Relaxed structures: BiSbSTe2

In BiSbSTe2, a fraction x of the Bi atoms was replaced by As. Every composition used one cell of 10 atoms with 2 of these sites, and the atoms and the lattice relaxed.

BiSbSTe2 (C2/m), relaxed in PBE+D3(BJ) (VASP):
{"group": "C2/m", "cell": {"a": 20.27, "b": 4.188, "c": 7.242, "beta": 94.31}, "sites": [["Bi", "4i", 0.1035, 0, 0.6823], ["S", "4i", 0.1669, 0, 0.359], ["Sb", "4i", 0.1014, 0.5, 0.1941], ["Te", "2a", 0, 0, 0], ["Te", "2d", 0, 0.5, 0.5], ["Te", "4i", 0.1915, 0.5, 0.8829]]}
